Mo3Ir2NiSi3 (P3m1)

Mo3Ir2NiSi3 was modelled from Mo3Co2NiSi3 (P3m1; itself made from CoSi2 by substitution) by replacing Co by Ir.

r2SCAN: meta-GGA DFT (our DFT code), gave the structure
PBEsol: plane-wave DFT (our DFT code), relaxed for itself
RPA@r2SCAN: random-phase approximation (VASP), at the r2SCAN geometry

Computing times, on virtual CPUs of a shared AMD EPYC server
Method | k-points | One run
r2SCAN (our DFT code) | 9×9×3 | 59 s on 1 CPU
PBEsol (our DFT code) | 9×9×3 | 31 s on 1 CPU
LAK (VASP) | 9×9×3 | not given
RPA@r2SCAN (VASP) | n/a | not given
One run is the wall time to compute the 9-atom cell from scratch, at fixed geometry with those k-points, plus any analysis of its bands, orbitals and charges, which differs between methods. The RPA's time for a cell covers about twenty starts of its program, on the primitive cell and several k-meshes, which count as one run.

The properties listed below are for a state with no moment on Ni. The RPA's numerical error is about 5 meV per atom in a crystal with a clear gap and 15 in one without, or at times three times that, so it doesn't resolve smaller differences. Its formation energies count from magnetic elements whose own energies can be 0.1 to 0.2 eV per atom off. The density of states is a broadened average over interpolated bands, and can be 20% or more from the value at the Fermi level itself.

The crystal is trigonal (P3m1). Its primitive cell in POSCAR format:
Mo3Ir2NiSi3
1.0
3.4014 1.9638 0
-3.4014 1.9638 0
0 0 10.708
Si Ir Ni Mo
3 2 1 3
Direct
0 0 0.2242
0.6667 0.3333 0.0828
0.3333 0.6667 0.9312
0.6667 0.3333 0.3058
0.3333 0.6667 0.6917
0 0 0.0036
0.6667 0.3333 0.559
0.3333 0.6667 0.4273
0 0 0.7744

At 0 K, PBEsol finds no imaginary vibration at the zone centre.

Property | Method and value
Formation energy (eV/atom) | r2SCAN gives −0.009, PBEsol gives 0.002, RPA@r2SCAN gives 0.097
Volume per atom (Å³) | r2SCAN gives 15.89, PBEsol gives 15.71
Bulk modulus (GPa) | r2SCAN gives 203, PBEsol gives 204
Density of states at E_F (states/eV per atom) | r2SCAN gives 0.49, PBEsol gives 0.57
Shear modulus (GPa) | r2SCAN gives 39, PBEsol gives 31

It has no band gap in r2SCAN.